Computed properties of YbAgIn2 (Cmcm)

YbAgIn2 was built from YbAuIn2 (Cmcm) by replacing Au by Ag. Relaxed with PBEsol (VASP) in place of PBEsol (our DFT code), this cell has proportions that differ by 3%, so its geometry is uncertain.

The geometry is from r2SCAN (our DFT code, 500 eV cutoff) under symmetry constraints. Values from the hybrid HSE06 (our DFT code), PBEsol (our DFT code) and r2SCAN+SOC (our DFT code) follow a separate relaxation.

Computing times, on virtual CPUs of a shared AMD EPYC server
Method | k-points | One run
r2SCAN (our DFT code) | 9×9×5 | 1.8 min on 2 CPUs
PBEsol (our DFT code) | 9×9×5 | 1.8 min on 1 CPU
r2SCAN+SOC (our DFT code) | 9×9×5 | 87 s on 16 CPUs
HSE06 (our DFT code) | 7×7×4 | 2.9 min on 16 CPUs
One run is the wall time to compute the 8-atom cell from scratch, at fixed geometry with those k-points, plus any analysis of its bands, orbitals and charges, which differs between methods.

HSE06 tends to make a metal's bands too wide and its moments too large, so a GGA is often nearer to measurement. The density of states is a broadened average over interpolated bands, and can be 20% or more from the value at the Fermi level itself.

Property | r2SCAN | HSE06 | PBEsol | r2SCAN+SOC
Formation energy (eV/atom) | −0.428 | −0.390 | −0.380 | −0.431
Volume per atom (Å³) | 23.55 | 24.56 | 22.84 | 23.38
Bulk modulus (GPa) | 60 | n/a | 63 | n/a
Density of states within 0.4 eV of E_F (states/eV per atom) | 3.46 | 0.28 | 3.50 | 2.67
Shear modulus (GPa) | 31 | n/a | 32 | n/a
Debye temperature from elasticity (K) | 216 | n/a | 217 | n/a

It has no band gap in r2SCAN. It has none in HSE06 either. In VASP, PBEsol gives a formation energy of −0.451 eV/atom (while in our DFT code it gives −0.380 eV/atom) and a density of states within 0.4 eV of E_F of 0.34 states/eV per atom (while in our DFT code it gives 3.50 states/eV per atom).

At 0 K, PBEsol finds no imaginary vibration at the zone centre.

data_YbAgIn2
_symmetry_space_group_name_H-M 'Cmcm'
_symmetry_Int_Tables_number 63
_cell_length_a 4.649
_cell_length_b 10.862
_cell_length_c 7.46
_cell_angle_alpha 90
_cell_angle_beta 90
_cell_angle_gamma 90
loop_
_atom_site_label
_atom_site_fract_x
_atom_site_fract_y
_atom_site_fract_z
In1 0 0.6319 0.0507
Yb1 0 0.0804 0.75
Ag1 0 0.2071 0.25